Relaxed structures: NaRhS2

In NaRhS2, every Rh atom was replaced by Ti, Cr or Ru. Each began in the structure of NaRhS2, and the atoms and the lattice relaxed within its symmetry.

NaRhS2 (P-3m1), relaxed in revTPSS (VASP):
{"group": "P-3m1", "cell": {"a": 3.595, "c": 6.371}, "sites": [["Na", "1a", 0, 0, 0], ["Rh", "1b", 0, 0, 0.5], ["S", "2d", "1/3", "2/3", 0.3122]]}

NaRhS2 (P-3m1), relaxed in r2SCAN-L (VASP):
{"group": "P-3m1", "cell": {"a": 3.609, "c": 6.3}, "sites": [["Na", "1a", 0, 0, 0], ["Rh", "1b", 0, 0, 0.5], ["S", "2d", "1/3", "2/3", 0.3072]]}

NaRhS2 (P-3m1), relaxed in LC-ωPBE (VASP):
{"group": "P-3m1", "cell": {"a": 3.544, "c": 6.354}, "sites": [["Na", "1a", 0, 0, 0], ["Rh", "1b", 0, 0, 0.5], ["S", "2d", "1/3", "2/3", 0.3117]]}

NaRhS2 (P-3m1), relaxed in LDA (SIESTA):
{"group": "P-3m1", "cell": {"a": 3.574, "c": 6.199}, "sites": [["Na", "1a", 0, 0, 0], ["Rh", "1b", 0, 0, 0.5], ["S", "2d", "1/3", "2/3", 0.3112]]}

NaTiS2 (P-3m1), relaxed in r2SCAN (our DFT code):
{"group": "P-3m1", "cell": {"a": 3.512, "c": 6.782}, "sites": [["Na", "1a", 0, 0, 0], ["S", "2d", "1/3", "2/3", 0.2887], ["Ti", "1b", 0, 0, 0.5]]}

NaTiS2 (P-3m1), relaxed in PBEsol (our DFT code):
{"group": "P-3m1", "cell": {"a": 3.452, "c": 6.818}, "sites": [["Na", "1a", 0, 0, 0], ["S", "2d", "1/3", "2/3", 0.2892], ["Ti", "1b", 0, 0, 0.5]]}

NaTiS2 (P-3m1), relaxed in revTPSS (VASP):
{"group": "P-3m1", "cell": {"a": 3.483, "c": 6.849}, "sites": [["Na", "1a", 0, 0, 0], ["S", "2d", "1/3", "2/3", 0.288], ["Ti", "1b", 0, 0, 0.5]]}

NaTiS2 (P-3m1), relaxed in r2SCAN-L (VASP):
{"group": "P-3m1", "cell": {"a": 3.505, "c": 6.728}, "sites": [["Na", "1a", 0, 0, 0], ["S", "2d", "1/3", "2/3", 0.2869], ["Ti", "1b", 0, 0, 0.5]]}

NaTiS2 (P-3m1), relaxed in HSE06 (our DFT code):
{"group": "P-3m1", "cell": {"a": 3.479, "c": 6.818}, "sites": [["Na", "1a", 0, 0, 0], ["S", "2d", "1/3", "2/3", 0.29], ["Ti", "1b", 0, 0, 0.5]]}

NaTiS2 (P-3m1), relaxed in LDA (SIESTA):
{"group": "P-3m1", "cell": {"a": 3.429, "c": 6.732}, "sites": [["Na", "1a", 0, 0, 0], ["S", "2d", "1/3", "2/3", 0.2869], ["Ti", "1b", 0, 0, 0.5]]}

NaCrS2 (P-3m1), spin-polarized, relaxed in r2SCAN (our DFT code):
{"group": "P-3m1", "cell": {"a": 3.56, "c": 6.552}, "sites": [["Cr", "1b", 0, 0, 0.5], ["Na", "1a", 0, 0, 0], ["S", "2d", "1/3", "2/3", 0.3007]]}

NaCrS2 (P-3m1), spin-polarized, relaxed in revTPSS (VASP):
{"group": "P-3m1", "cell": {"a": 3.546, "c": 6.585}, "sites": [["Cr", "1b", 0, 0, 0.5], ["Na", "1a", 0, 0, 0], ["S", "2d", "1/3", "2/3", 0.3023]]}

NaCrS2 (P-3m1), spin-polarized, relaxed in r2SCAN-L (VASP):
{"group": "P-3m1", "cell": {"a": 3.549, "c": 6.49}, "sites": [["Cr", "1b", 0, 0, 0.5], ["Na", "1a", 0, 0, 0], ["S", "2d", "1/3", "2/3", 0.299]]}

NaCrS2 (P-3m1), spin-polarized, relaxed in HSE06 (our DFT code):
{"group": "P-3m1", "cell": {"a": 3.556, "c": 6.574}, "sites": [["Cr", "1b", 0, 0, 0.5], ["Na", "1a", 0, 0, 0], ["S", "2d", "1/3", "2/3", 0.302]]}

NaCrS2 (P-3m1), spin-polarized, relaxed in LC-ωPBE (VASP):
{"group": "P-3m1", "cell": {"a": 3.52, "c": 6.535}, "sites": [["Cr", "1b", 0, 0, 0.5], ["Na", "1a", 0, 0, 0], ["S", "2d", "1/3", "2/3", 0.3022]]}

NaRuS2 (P-3m1), unstable to distortion according to a learned potential, relaxed in PBEsol (our DFT code):
{"group": "P-3m1", "cell": {"a": 3.597, "c": 6.244}, "sites": [["Na", "1a", 0, 0, 0], ["Ru", "1b", 0, 0, 0.5], ["S", "2d", "1/3", "2/3", 0.3142]]}

NaRuS2 (P-3m1), unstable to distortion according to a learned potential, relaxed in revTPSS (VASP):
{"group": "P-3m1", "cell": {"a": 3.602, "c": 6.324}, "sites": [["Na", "1a", 0, 0, 0], ["Ru", "1b", 0, 0, 0.5], ["S", "2d", "1/3", "2/3", 0.3111]]}

NaRuS2 (P-3m1), unstable to distortion according to a learned potential, relaxed in r2SCAN-L (VASP):
{"group": "P-3m1", "cell": {"a": 3.615, "c": 6.257}, "sites": [["Na", "1a", 0, 0, 0], ["Ru", "1b", 0, 0, 0.5], ["S", "2d", "1/3", "2/3", 0.306]]}

NaRuS2 (P-3m1), unstable to distortion according to a learned potential, relaxed in HSE06 (our DFT code):
{"group": "P-3m1", "cell": {"a": 3.606, "c": 6.276}, "sites": [["Na", "1a", 0, 0, 0], ["Ru", "1b", 0, 0, 0.5], ["S", "2d", "1/3", "2/3", 0.3135]]}

NaRuS2 (P-3m1), unstable to distortion according to a learned potential, relaxed in LDA (SIESTA):
{"group": "P-3m1", "cell": {"a": 3.578, "c": 6.175}, "sites": [["Na", "1a", 0, 0, 0], ["Ru", "1b", 0, 0, 0.5], ["S", "2d", "1/3", "2/3", 0.3098]]}

NaCrS2 (P-3m1), held on the lattice of NaRhS2, spin-polarized, relaxed in r2SCAN (our DFT code):
{"group": "P-3m1", "cell": {"a": 3.601, "c": 6.335}, "sites": [["Cr", "1b", 0, 0, 0.5], ["Na", "1a", 0, 0, 0], ["S", "2d", "1/3", "2/3", 0.2984]]}

NaCrS2 (P-3m1), held on the lattice of NaRhS2, spin-polarized, relaxed in PBEsol (our DFT code):
{"group": "P-3m1", "cell": {"a": 3.59, "c": 6.287}, "sites": [["Cr", "1b", 0, 0, 0.5], ["Na", "1a", 0, 0, 0], ["S", "2d", "1/3", "2/3", 0.3036]]}

NaCrS2 (P-3m1), held on the lattice of NaRhS2, spin-polarized, relaxed in revTPSS (VASP):
{"group": "P-3m1", "cell": {"a": 3.595, "c": 6.372}, "sites": [["Cr", "1b", 0, 0, 0.5], ["Na", "1a", 0, 0, 0], ["S", "2d", "1/3", "2/3", 0.3006]]}

NaCrS2 (P-3m1), held on the lattice of NaRhS2, spin-polarized, relaxed in r2SCAN-L (VASP):
{"group": "P-3m1", "cell": {"a": 3.609, "c": 6.3}, "sites": [["Cr", "1b", 0, 0, 0.5], ["Na", "1a", 0, 0, 0], ["S", "2d", "1/3", "2/3", 0.298]]}

NaCrS2 (P-3m1), held on the lattice of NaRhS2, spin-polarized, relaxed in HSE06 (our DFT code):
{"group": "P-3m1", "cell": {"a": 3.583, "c": 6.363}, "sites": [["Cr", "1b", 0, 0, 0.5], ["Na", "1a", 0, 0, 0], ["S", "2d", "1/3", "2/3", 0.2995]]}

NaCrS2 (P-3m1), held on the lattice of NaRhS2, spin-polarized, relaxed in LC-ωPBE (VASP):
{"group": "P-3m1", "cell": {"a": 3.544, "c": 6.354}, "sites": [["Cr", "1b", 0, 0, 0.5], ["Na", "1a", 0, 0, 0], ["S", "2d", "1/3", "2/3", 0.3]]}

NaCrS2 (P-3m1), held on the lattice of NaRhS2, spin-polarized, relaxed in LDA (SIESTA):
{"group": "P-3m1", "cell": {"a": 3.574, "c": 6.199}, "sites": [["Cr", "1b", 0, 0, 0.5], ["Na", "1a", 0, 0, 0], ["S", "2d", "1/3", "2/3", 0.3025]]}
